Monoclinic Tl2Al2SeS3 from first principles

Tl2Al2SeS3 was derived from InAlS2 (C2/m) by replacing 25% of the S by Se in an ordered pattern, then rearranging the Se and S atoms into a pattern of space group C2/m, then replacing In by Tl.

Method
The geometry is from PBEsol (VASP, 450 eV cutoff) under symmetry constraints. Single-point runs followed with the hybrid HSE06 (VASP). Values from the machine-learned potential PET-OMAD-S follow a separate relaxation.

Computing times, on virtual CPUs of a shared Intel Xeon server
Method | k-points | One run
PBEsol (VASP) | 6×6×2 | not given
r2SCAN (GPAW) | 6×6×2 | 14 min on 8 CPUs
HSE06 (VASP) | 4×4×1 | not given
PET-OMAD-S | n/a | under 1 s on 1 CPU
One run is the wall time to compute the 16-atom cell from scratch, at fixed geometry with those k-points, plus any analysis of its bands, orbitals and charges, which differs between methods.

An atom moved by 0.8 Å as the cell relaxed, so its bonds may not be those that it was built with. A machine-learned potential finds that this structure, once disturbed, distorts and gains at least 15 meV per atom. Spin-orbit coupling is left out of the properties listed below, though the crystal holds Tl. The formation energy's elemental references include the S8 molecule.

Structure
data_Tl2Al2SeS3
_symmetry_space_group_name_H-M 'C2/m'
_symmetry_Int_Tables_number 12
_cell_length_a 10.709
_cell_length_b 5.804
_cell_length_c 14.342
_cell_angle_alpha 90
_cell_angle_beta 93.56
_cell_angle_gamma 90
loop_
_atom_site_label
_atom_site_fract_x
_atom_site_fract_y
_atom_site_fract_z
Al1 0 0.2497 0.5
Al2 0 0.2541 0
Se1 0.0332 0 0.131
S1 0.0337 0 0.62
S2 0.3421 0 0.0251
S3 0.345 0 0.5301
Tl1 0.7564 0 0.1706
Tl2 0.2318 0 0.3369

Properties
Property | PBEsol | HSE06 | PET-OMAD-S
Band gap (eV) | 2.00 | 2.83 | n/a
Formation energy (eV/atom) | −0.770 | n/a | −0.772
Volume per atom (Å³) | 27.80 | n/a | 28.34
Harmonic-mean electron mass (m_e) | 0.788 | n/a | n/a

In PBEsol the gap is indirect; the valence edge is mainly S p, Se p and Tl s; the conduction edge is mainly Tl p.

Stability
At 0 K, PET-OMAD-S finds it unstable, with imaginary vibration at the zone centre (down to 27i cm⁻¹).